Relaxed structures: PtNi3GeSi3

A uniaxial stress strained PtNi3GeSi3 along [010]. Positive strain is tensile. Indices refer to the conventional cell of the ordered crystal (Pm). The atoms and the rest of the lattice relaxed, so that the only stress is the imposed one.

PtNi3GeSi3 (Pm), relaxed in PBEsol (VASP):
{"group": "Pm", "cell": {"a": 5.245, "b": 3.446, "c": 5.737, "beta": 90.37}, "sites": [["Ge", "1b", 0.8062, 0.5, 0.4292], ["Ni", "1a", 0.5001, 0, 0.3101], ["Ni", "1b", 0.4842, 0.5, 0.6979], ["Ni", "1b", 0.9984, 0.5, 0.807], ["Pt", "1a", 0.0118, 0, 0.1792], ["Si", "1a", 0.1915, 0, 0.5966], ["Si", "1a", 0.6745, 0, 0.9038], ["Si", "1b", 0.3333, 0.5, 0.0763]]}

PtNi3GeSi3 (Pm), -1.2% uniaxial strain along [010], relaxed in PBEsol (VASP):
{"group": "Pm", "cell": {"a": 5.278, "b": 3.404, "c": 5.757, "beta": 90.39}, "sites": [["Ge", "1b", 0.8057, 0.5, 0.4314], ["Ni", "1a", 0.4995, 0, 0.3105], ["Ni", "1b", 0.4841, 0.5, 0.6974], ["Ni", "1b", 0.9989, 0.5, 0.8069], ["Pt", "1a", 0.0121, 0, 0.1791], ["Si", "1a", 0.1911, 0, 0.5942], ["Si", "1a", 0.6752, 0, 0.9061], ["Si", "1b", 0.3333, 0.5, 0.0744]]}

PtNi3GeSi3 (Pm), +1.2% uniaxial strain along [010], relaxed in PBEsol (VASP):
{"group": "Pm", "cell": {"a": 5.22, "b": 3.486, "c": 5.711, "beta": 90.36}, "sites": [["Ge", "1b", 0.8066, 0.5, 0.4269], ["Ni", "1a", 0.5006, 0, 0.31], ["Ni", "1b", 0.4842, 0.5, 0.6982], ["Ni", "1b", 0.9979, 0.5, 0.8072], ["Pt", "1a", 0.0118, 0, 0.179], ["Si", "1a", 0.1917, 0, 0.5989], ["Si", "1a", 0.6739, 0, 0.9015], ["Si", "1b", 0.3332, 0.5, 0.0784]]}

PtNi3GeSi3 (Pm), +2.4% uniaxial strain along [010], relaxed in PBEsol (VASP):
{"group": "Pm", "cell": {"a": 5.2, "b": 3.528, "c": 5.68, "beta": 90.35}, "sites": [["Ge", "1b", 0.8071, 0.5, 0.4244], ["Ni", "1a", 0.5012, 0, 0.3101], ["Ni", "1b", 0.4841, 0.5, 0.6983], ["Ni", "1b", 0.9975, 0.5, 0.8074], ["Pt", "1a", 0.0118, 0, 0.1788], ["Si", "1a", 0.1917, 0, 0.6014], ["Si", "1a", 0.6734, 0, 0.899], ["Si", "1b", 0.3332, 0.5, 0.0806]]}

PtNi3GeSi3 (Pm), +2.4% uniaxial strain along [010], other dimensions held, relaxed in PBEsol (VASP):
{"group": "Pm", "cell": {"a": 5.245, "b": 3.528, "c": 5.737, "beta": 90.37}, "sites": [["Ge", "1b", 0.8059, 0.5, 0.4256], ["Ni", "1a", 0.5, 0, 0.3088], ["Ni", "1b", 0.4853, 0.5, 0.6998], ["Ni", "1b", 0.9989, 0.5, 0.8063], ["Pt", "1a", 0.011, 0, 0.1796], ["Si", "1a", 0.1931, 0, 0.5995], ["Si", "1a", 0.6747, 0, 0.9013], ["Si", "1b", 0.3312, 0.5, 0.0791]]}
